Crystal record: Ho3Mn2O7 (Cmcm)

The starting structure is that of La3Ni2O7 (Cmcm), with La replaced by Ho, and Ni replaced by Mn.

Method
VASP relaxed the atoms and the lattice in PBE+U, with PBE PAW potentials (O, Mn_pv, Ho_3), a 520 eV cutoff, Gaussian smearing of 0.05 eV, U = 3.9 eV on Mn d and 4×4×4 k-points along the computed cell's own vectors. r2SCAN was run once at that geometry, with no U, from the same starting spins. The spins are collinear and spin–orbit coupling is left out, so no moment has an orbital part. An atom's moment is the part within a sphere round it, so the atoms' moments needn't add up to the cell's. In a test, such moments on V to Ni lay typically 0.2 to 0.4 μB from measured ordered moments. In a test, a search of spin orders like the one below ended with antiparallel spins for three in four known antiferromagnets, and with parallel ones for seven in eight ferromagnets.

Computing times, on virtual CPUs of a shared Intel Xeon server
Method | k-points | Work | Runs | Total CPU time
PBE+U (VASP) | 4×4×4 | 1 cell of 24 atoms, relaxed | 7 | 7.6 h
r2SCAN (VASP) | 4×4×4 | 1 cell of 24 atoms, fixed geometry | 1 | 1.9 h
A total includes any relaxation, mostly from another method's geometry, and further runs for band edges, spin states, other properties or references, whose cells and meshes can differ.

A machine-learned potential finds that the relaxed structure, once disturbed, distorts and gains about 78 meV per atom or more. The 4f electrons of Ho are frozen in the core, as in Ho³⁺, so no computed moment includes theirs. By Hund's rules the free ion has 10 μB, from spin and orbit together, and a crystal's field can lower that. In a metal, r2SCAN tends to overstate moments. The PBE+U formation energy is against the pure elements, each relaxed by the same method but with no U on Mn. It includes the fitted corrections of Wang et al. (2021) that the Materials Project uses: −0.687 eV for each O and −1.668 eV for each Mn. In a test on known compounds, such values lay typically 0.05 eV per atom from measured enthalpies, and over 0.18 in one case of ten. It doesn't show whether the crystal is stable against other compounds.

Results
Property | Method and value
Net spin moment of the 24-atom cell, without the 4f electrons of Ho | PBE+U gives 0.00 μB, r2SCAN gives 0.00 μB
Formation energy | PBE+U gives −3.147 eV/atom
Volume | PBE+U gives 12.71 Å³ per atom

In PBE+U the state given has antiparallel spins that cancel, and no gap or one of under 0.1 eV. Its spins started with sizes of 5 μB on Mn. The crystal was first relaxed from a start with parallel spins, and two other patterns of signs were then tried at that geometry. The lower lay 5 meV per atom of Mn below the first state, so it was relaxed in its turn and is the one given. The first had parallel spins, with a net moment of 18.00 μB for this cell. So small a difference leaves the true order open. The relaxation kept the symmetry of the atoms and their starting spins. Any distortions of under 0.02 Å were then averaged out.

Structure
The crystal is orthorhombic (Cmcm). Its 24-atom cell in JSON:
{"lattice_angstrom": [[10.134, -2.7659, 0.0], [10.134, 2.7659, 0.0], [0.0, 0.0, 5.4414]], "species": ["O", "O", "O", "O", "O", "O", "O", "O", "O", "O", "O", "O", "O", "O", "Mn", "Mn", "Mn", "Mn", "Ho", "Ho", "Ho", "Ho", "Ho", "Ho"], "fractional": [[0.9254, 0.9254, 0.0], [0.0746, 0.0746, 0.5], [0.0746, 0.0746, 0.0], [0.9254, 0.9254, 0.5], [0.3659, 0.3659, 0.5], [0.6341, 0.6341, 0.0], [0.6341, 0.6341, 0.5], [0.3659, 0.3659, 0.0], [0.9323, 0.646, 0.25], [0.0677, 0.354, 0.75], [0.6057, 0.3943, 0.75], [0.3943, 0.6057, 0.25], [0.646, 0.9323, 0.75], [0.354, 0.0677, 0.25], [0.1683, 0.6366, 0.25], [0.8317, 0.3634, 0.75], [0.3634, 0.8317, 0.25], [0.6366, 0.1683, 0.75], [0.944, 0.4334, 0.25], [0.056, 0.5666, 0.75], [0.5666, 0.056, 0.25], [0.4334, 0.944, 0.75], [0.7879, 0.2121, 0.25], [0.2121, 0.7879, 0.75]]}

Spin moments in μB, without the 4f electrons of Ho, in the same order of atoms:
PBE+U: −0.02 0.02 0.02 −0.02 −0.02 0.02 0.02 −0.02 0.02 −0.02 0.00 0.00 0.02 −0.02 4.26 −4.26 −4.26 4.26 0.00 0.00 0.00 0.00 0.00 0.00
r2SCAN: 0.02 −0.02 −0.02 0.02 0.03 −0.03 −0.03 0.03 0.03 −0.03 0.00 0.00 0.03 −0.03 4.12 −4.12 −4.12 4.12 0.00 0.00 0.00 0.00 0.00 0.00